Crystal record: MnNiP (P4/nmm)

The starting structure is a calculated one from the Alexandria database (agm002178605).

VASP relaxed the cell in PBEsol, with PBE PAW potentials (P, Mn_pv, Ni), a 500 eV cutoff, Gaussian smearing of 0.1 eV. That geometry also served for the hybrid HSE06 (VASP). A copy was also relaxed with the machine-learned potential MACE-MPA-0.

Computing times, on virtual CPUs of a shared Intel Xeon server
Method | k-points | One run
PBEsol (VASP) | 12×12×7 | not given
r2SCAN+rVV10 (VASP) | 12×12×7 | not given
HSE06 (VASP) | 10×10×6 | not given
RPA@PBEsol (VASP) | n/a | not given
MACE-MPA-0 | n/a | under 1 s on 1 CPU
PBEsol+DMFT (w2dynamics) | 16×16×10 | 11 min on 8 CPUs
One run is the wall time to compute the 6-atom cell from scratch, at fixed geometry with those k-points, plus any analysis of its bands, orbitals and charges, which differs between methods. HSE06 (VASP) takes its exact exchange from every second k-point along each axis. The RPA's time for a cell covers about twenty starts of its program, on the primitive cell and several k-meshes, which count as one run. DMFT's k-points and times are for primitive cells, which can have fewer atoms, and one run covers its bands and all the iterations of its loop.

The formation energy's elemental references include antiferromagnetic fcc Mn and orthorhombic P. The anisotropy is the energy with the spins across an axis, as a mean over such directions, less that with them along it. Here that axis is the crystal's main axis of symmetry. It is the spin-orbit part alone, with no dipolar or shape energy, for a perfectly ordered crystal at 0 K, from the magnetic force theorem on a finer k-mesh than the one listed (in the first method, 19×19×11). In tests on 17 metals, PBEsol gave the measured sign for 16, but came within a factor of two for only 10. HSE06 tends to make a metal's bands too wide and its moments too large, so a GGA is often nearer to measurement. Bulk MnNiP was computed with parallel spins. At its relaxed geometry under PBEsol, the lower of two antiparallel starts ends about 40 meV per magnetic atom higher, and no other order was tried.

The crystal is tetragonal (P4/nmm). Its primitive cell in POSCAR format:
MnNiP
1.0
3.3707 0 0
0 3.3707 0
0 0 5.8103
P Mn Ni
2 2 2
Direct
0.5 0 0.7438
0 0.5 0.2562
0.5 0 0.3663
0 0.5 0.6337
0 0 0
0.5 0.5 0

Method | Formation energy (eV/atom) | Spin moment per atom (μB) | Volume per atom (Å³) | Magnetocrystalline anisotropy (positive for an easy axis), in meV/atom
PBEsol | −0.608 | 0.67 | 11.00 | −0.089
HSE06 | n/a | 1.03 | n/a | n/a
MACE-MPA-0 | −0.520 | n/a | 11.51 | n/a

It has no band gap in PBEsol, and the states at the Fermi level are mainly Mn d and Ni d. It has none in HSE06 either. Dynamical mean-field theory (PBEsol+DMFT in w2dynamics; U = 6 eV and J = 0.76 eV on Mn d; U = 8.5 eV and J = 0.93 eV on Ni d; a static U of 2 eV on P p) describes the paramagnet at 600 K. Such results depend on U and J, and some true Mott insulators stay metals. The paramagnet is a bad metal, in which d electrons of Mn scatter too strongly to form quasiparticles, so it has no mass enhancement. It has unscreened d moments of up to 2.2 μB.

At 0 K, MACE-MPA-0 finds no imaginary vibration in a supercell of 24 atoms. The RPA's numerical error is about 5 meV per atom in a crystal with a clear gap and 15 in one without (40 in a magnetic metal), or at times three times that, so it doesn't resolve smaller differences. Its formation energies count from magnetic elements whose own energies can be 0.1 to 0.2 eV per atom off. In RPA@PBEsol (VASP), at the PBEsol geometry and so with some strain energy, this crystal's formation energy from the elements is −0.488 eV/atom.